Computed properties of Ru4IrCu3Al8 (Amm2)

Ru4IrCu3Al8 was modelled from Ru4NiCu3Al8 (Amm2; itself made from RuAl by substitution) by replacing Ni by Ir.

How was it computed?
The geometry is from r2SCAN (VASP, 500 eV cutoff) under symmetry constraints. Values from PBEsol (VASP), the machine-learned potential PET-OMat-S and optPBE-vdW (VASP) follow a separate relaxation.

Computing times, on virtual CPUs of a shared Intel Xeon server
Method | k-points | One run
r2SCAN (VASP) | 11×6×6 | 6.1 min on 16 CPUs
PBEsol (VASP) | 11×6×6 | 2 min on 12 CPUs
optPBE-vdW (VASP) | 11×6×6 | 3.3 min on 12 CPUs
PET-OMat-S | n/a | under 1 s on 1 CPU
One run is the wall time to compute the 16-atom cell from scratch, at fixed geometry with those k-points, plus any analysis of its bands, orbitals and charges, which differs between methods.

optPBE-vdW is a nonlocal van der Waals functional whose exchange was fitted to molecular dimers. The density of states is a broadened average over interpolated bands, and can be 20% or more from the value at the Fermi level itself.

What does the calculation predict?
Method | Formation energy (eV/atom) | Volume per atom (Å³) | Bulk modulus (GPa) | Density of states within 0.4 eV of E_F (states/eV per atom)
r2SCAN | −0.654 | 13.17 | n/a | 0.33
PBEsol | −0.579 | 13.12 | n/a | 0.37
PET-OMat-S | −0.579 | 13.49 | 164 | n/a
optPBE-vdW | −0.576 | 13.62 | n/a | 0.37

It has no band gap in r2SCAN.

What is known of its stability?
At 0 K, PET-OMat-S finds no imaginary vibration in a supercell of 32 atoms.

Where are the atoms?
The crystal is orthorhombic (Amm2). Its primitive cell in extended XYZ format, in Å:
16
Lattice="0 -3.0192 0 0 0 5.9591 -11.7158 0 -2.9796" pbc="T T T"
Al -5.877 0 4.457
Al -5.877 0 1.503
Al -8.736 0 1.547
Al -0.01 0 4.481
Al -2.957 0 4.432
Al -8.736 0 -1.547
Al -0.01 0 1.478
Al -2.957 0 1.528
Ir -4.329 -1.51 0
Cu -10.213 -1.51 0
Cu -1.455 -1.51 2.98
Cu -1.488 -1.51 0
Ru -7.316 -1.51 2.98
Ru -7.372 -1.51 0
Ru -4.335 -1.51 2.98
Ru -10.344 -1.51 2.98